Crystal record: Au2CdSnSeSTe2 (Cm)

This crystal was built from Cu2CdSnSe2Te2 (Fmm2) by replacing 50% of the Se by S in an ordered pattern, then replacing Cu by Au.

The geometry is from r2SCAN (our DFT code, 500 eV cutoff) under symmetry constraints. Single-point runs followed with the hybrid HSE06 (VASP). Values from PBEsol (our DFT code) follow a separate relaxation.

Computing times, on virtual CPUs of a shared AMD EPYC server
Method | k-points | One run
r2SCAN (our DFT code) | 7×7×7 | 2.9 min on 2 CPUs
PBEsol (our DFT code) | 7×7×7 | 3.1 min on 1 CPU
SCAN (VASP) | 7×7×7 | not given
r2SCAN-L (VASP) | 7×7×7 | not given
HSE06 (VASP) | 6×6×6 | not given
One run is the wall time to compute the 8-atom cell from scratch, at fixed geometry with those k-points, plus any analysis of its bands, orbitals and charges, which differs between methods. HSE06 (VASP) takes its exact exchange from every second k-point along each axis.

A machine-learned potential finds that this structure, once disturbed, distorts and gains at least 43 meV per atom. Spin-orbit coupling is left out of the properties listed below, though the crystal holds Te. The formation energy's elemental references include the S8 molecule. The density of states is a broadened average over interpolated bands, and can be 20% or more from the value at the Fermi level itself.

Property | r2SCAN | HSE06 | PBEsol
Band gap (eV) | 0.24 | 0.52 | 0.00
Formation energy (eV/atom) | −0.223 | n/a | −0.140
Volume per atom (Å³) | 29.11 | n/a | 28.42
Density of states at E_F (states/eV per atom) | n/a | n/a | 0.11
Highest phonon at Γ (cm⁻¹) | 282 | n/a | 271

The r2SCAN gap is so narrow that the bands may be crossed or inverted.

At 0 K, r2SCAN finds it unstable, with imaginary vibration at the zone centre (down to 33i cm⁻¹).

The crystal is monoclinic (Cm). Its primitive cell in POSCAR format:
Au2CdSnSeSTe2
1.0
-0.0148 4.4129 6.0996
4.3109 0 6.0894
4.3257 4.4129 -0.0102
Au S Se Cd Sn Te
2 1 1 1 1 2
Direct
0.4826 0.5008 0.0677
0.9323 0.0511 0.5174
0.6432 0.1182 0.3568
0.1848 0.6194 0.8152
0.8075 0.739 0.1925
0.2915 0.2484 0.7085
0.3646 0.9003 0.1323
0.8677 0.3972 0.6354